Relaxed structures: Sr2InSbN4

Biaxial strain was applied to Sr2InSbN4 in the (001) plane. Positive strain is tensile. Indices refer to the conventional cell of the ordered crystal (C2/m). The atoms and the rest of the lattice relaxed, so that the only stress is the imposed one.

Sr2InSbN4 (C2/m), -1.5% biaxial strain in the (001) plane, relaxed in PBE (VASP):
{"group": "C2/m", "cell": {"a": 11.605, "b": 3.406, "c": 6.024, "beta": 100.18}, "sites": [["In", "2c", 0, 0, 0.5], ["N", "4i", 0.1029, 0.5, 0.3463], ["N", "4i", 0.1045, 0, 0.8871], ["Sb", "2b", 0, 0.5, 0], ["Sr", "4i", 0.2433, 0.5, 0.7426]]}

Sr2InSbN4 (C2/m), -0.75% biaxial strain in the (001) plane, relaxed in PBE (VASP):
{"group": "C2/m", "cell": {"a": 11.694, "b": 3.432, "c": 5.993, "beta": 100.44}, "sites": [["In", "2c", 0, 0, 0.5], ["N", "4i", 0.1033, 0.5, 0.3458], ["N", "4i", 0.1039, 0, 0.8854], ["Sb", "2b", 0, 0.5, 0], ["Sr", "4i", 0.2432, 0.5, 0.7429]]}

Sr2InSbN4 (C2/m), +0.75% biaxial strain in the (001) plane, relaxed in PBE (VASP):
{"group": "C2/m", "cell": {"a": 11.87, "b": 3.484, "c": 5.937, "beta": 101.05}, "sites": [["In", "2c", 0, 0, 0.5], ["N", "4i", 0.1028, 0, 0.8823], ["N", "4i", 0.1041, 0.5, 0.3449], ["Sb", "2b", 0, 0.5, 0], ["Sr", "4i", 0.243, 0.5, 0.7433]]}

Sr2InSbN4 (C2/m), +1.5% biaxial strain in the (001) plane, relaxed in PBE (VASP):
{"group": "C2/m", "cell": {"a": 11.959, "b": 3.51, "c": 5.914, "beta": 101.41}, "sites": [["In", "2c", 0, 0, 0.5], ["N", "4i", 0.1023, 0, 0.8809], ["N", "4i", 0.1045, 0.5, 0.3444], ["Sb", "2b", 0, 0.5, 0], ["Sr", "4i", 0.243, 0.5, 0.7435]]}

Sr2InSbN4 (C2/m), +1.5% biaxial strain in the (001) plane, other dimensions held, relaxed in PBE (VASP):
{"group": "C2/m", "cell": {"a": 11.959, "b": 3.51, "c": 5.967, "beta": 100.89}, "sites": [["In", "2c", 0, 0, 0.5], ["N", "4i", 0.1026, 0, 0.8816], ["N", "4i", 0.1039, 0.5, 0.3441], ["Sb", "2b", 0, 0.5, 0], ["Sr", "4i", 0.2434, 0.5, 0.7437]]}
